Relaxed structures: GdCu4Ga

In GdCu4Ga, a fraction x of the Gd atoms was replaced by Sc. Every composition used one cell of 24 atoms with 4 of these sites, and the atoms and the lattice relaxed.

GdCu4Ga (F-43m), spin-polarized, relaxed in PBEsol (VASP):
{"group": "F-43m", "cell": {"a": 7.035}, "sites": [["Cu", "16e", 0.1242, 0.1242, 0.6242], ["Ga", "4c", 0.25, 0.25, 0.25], ["Gd", "4a", 0, 0, 0]]}

GdCu4Ga (F-43m), spin-polarized, relaxed in r2SCAN (VASP):
{"group": "F-43m", "cell": {"a": 7.078}, "sites": [["Cu", "16e", 0.1241, 0.1241, 0.6241], ["Ga", "4c", 0.25, 0.25, 0.25], ["Gd", "4a", 0, 0, 0]]}

GdScCu8Ga2 (P-4m2), spin-polarized, relaxed in PBEsol (VASP):
{"group": "P-4m2", "cell": {"a": 4.906, "c": 6.965}, "sites": [["Cu", "4j", 0, 0.2441, 0.3695], ["Cu", "4k", 0.2471, 0.5, 0.1198], ["Ga", "2g", 0, 0.5, 0.7647], ["Gd", "1c", 0.5, 0.5, 0.5], ["Sc", "1a", 0, 0, 0]]}

GdScCu8Ga2 (P-4m2), spin-polarized, relaxed in r2SCAN (VASP):
{"group": "P-4m2", "cell": {"a": 4.927, "c": 7.011}, "sites": [["Cu", "4j", 0, 0.2437, 0.3688], ["Cu", "4k", 0.2472, 0.5, 0.1197], ["Ga", "2g", 0, 0.5, 0.7662], ["Gd", "1c", 0.5, 0.5, 0.5], ["Sc", "1a", 0, 0, 0]]}
